Computed properties of HgSnSb2Te5 (P3m1)

This crystal was built from HgGeSb2Te5 (P3m1; itself made from Ge2Sb2Te5 by substitution) by replacing Ge by Sn.

How was it computed?
VASP relaxed the cell in rev-vdW-DF2, with PBE PAW potentials (Sn_d, Sb, Te, Hg), a 500 eV cutoff, Gaussian smearing of 0.02 eV.

Computing times, on virtual CPUs of a shared server
Method | k-points | One run
rev-vdW-DF2 (VASP) | 7×7×2 | 3.9 min on 1 CPU
r2SCAN+rVV10 (VASP) | 7×7×2 | 16 min on 1 CPU
HSE06 (VASP) | 4×4×1 | 5.1 min on 2 CPUs
One run is the wall time to compute the 9-atom cell from scratch, at fixed geometry with those k-points, plus any analysis of its bands, orbitals and charges, which differs between methods.

Where are the atoms?
The crystal is trigonal (P3m1). Its primitive cell in fractional coordinates:
a, b, c = 4.402, 4.402, 16.864 Å; α, β, γ = 90°, 90°, 120°
Sn 0.6667 0.3333 0.8972
Sb 0 0 0.324
Sb 0 0 0.6707
Te 0 0 0.0055
Te 0.6667 0.3333 0.2112
Te 0.3333 0.6667 0.7862
Te 0.3333 0.6667 0.4233
Te 0.6667 0.3333 0.5712
Hg 0.3333 0.6667 0.1105

Sn has 6 Te at 3.13 to 3.16 Å; Hg has 6 Te at 3.06 to 3.10 Å; Sb has 6 Te at 3.04 to 3.20 Å.

What does the calculation predict?
Property | rev-vdW-DF2
Formation energy (eV/atom) | −0.140
Volume per atom (Å³) | 31.44

It has no band gap in rev-vdW-DF2.